Crystal record: CaSrBiAsO6 (R3)

This crystal was derived from BaSrBiSbO6 (R3) by replacing Sb by As, then replacing Ba by Ca.

Our DFT code relaxed the cell in HSE06, with our DFT code's soft PAW datasets, plane waves to 540 eV, Gaussian smearing of 0.1 eV. That geometry also served for SCAN (VASP). A copy was also relaxed with r2SCAN (our DFT code) and the machine-learned potential PET-MAD-S 1.6.

Computing times, on virtual CPUs of a shared AMD EPYC server
Method | k-points | One run
HSE06 (our DFT code) | 7×7×7 | 95 s on 8 CPUs
HSE06 (VASP) | 3×3×3 | not given
r2SCAN (our DFT code) | 7×7×7 | 1.9 min on 1 CPU
SCAN (VASP) | 7×7×7 | not given
M11-L (VASP) | 7×7×7 | not given
HISS+SOC (our DFT code) | 4×4×4 | 4.3 min on 6 CPUs
HSE06+BSE (VASP) | 6×6×6 | not given
PET-MAD-S 1.6 | n/a | under 1 s on 1 CPU
One run is the wall time to compute the 10-atom cell from scratch, at fixed geometry with those k-points, plus any analysis of its bands, orbitals and charges, which differs between methods. Semilocal runs correct the energies, forces and stresses of HSE06 (VASP) for a coarse k-mesh, and a single run's time leaves them out. The time of a method with +BSE in its name includes its semilocal bands and screening, but not the run whose gap it borrows.

Spin-orbit coupling is left out of the properties listed below, though the crystal holds Bi.

The crystal is trigonal (R3). Its primitive cell in extended XYZ format, in Å:
10
Lattice="2.8984 1.6734 4.542 -2.8984 1.6734 4.542 0 -3.3467 4.542" pbc="T T T"
O -1.505 -0.236 4.437
O 0.957 -1.185 4.437
O 0.548 1.421 4.437
O 2.446 0.257 6.827
O -1.445 1.99 6.827
O -1 -2.246 6.827
Sr 0 0 6.737
As 0 0 3.41
Ca 0 0 0.293
Bi 0 0 10.238

Sr has 3 O at 2.46 Å; Ca has 6 O at 2.40 to 2.49 Å; Bi has 6 O at 2.28 to 2.37 Å.

At 0 K, PBEsol in our DFT code finds no imaginary vibration at the zone centre.

Property | Method and value
Band gap (eV) | HSE06 gives 3.34, r2SCAN gives 2.64, SCAN gives 2.54
Formation energy (eV/atom) | HSE06 gives −1.936, r2SCAN gives −2.108
Volume per atom (Å³) | HSE06 gives 13.22, r2SCAN gives 13.28, PET-MAD-S 1.6 gives 13.30
Bulk modulus (GPa) | PET-MAD-S 1.6 gives 135
Harmonic-mean electron mass (m_e) | r2SCAN gives 0.488
Harmonic-mean hole mass (m_e) | r2SCAN gives 1.38
Shear modulus (GPa) | PET-MAD-S 1.6 gives 55
Debye temperature from elasticity (K) | PET-MAD-S 1.6 gives 416

In HSE06 the gap is indirect. Excitons were added by the Bethe-Salpeter equation (HSE06+BSE, in VASP), on r2SCAN bands moved rigidly to the gap of HSE06. In tests, such excitons' binding energies lay 10 to 90% above those of published calculations. The ions are held still. In a polar crystal their screening weakens the real binding, at times severalfold if it is well under 1 eV. The equation's k-mesh and limited bands can put its refractive index 5% off, or 10% near the absorption edge. HSE06's gap is often 1 to 3 eV too narrow in a wide-gap crystal, and about 1 eV in a thin film, which puts the excitons too low by as much, and an index up to 15% too high. In HSE06+BSE, the lowest direct exciton's binding energy is 0.40 eV, the lowest bright exciton's energy is 3.49 eV and the mean refractive index at 589 nm is 2.34. The binding energy counts from the smallest direct gap, and that exciton is bright.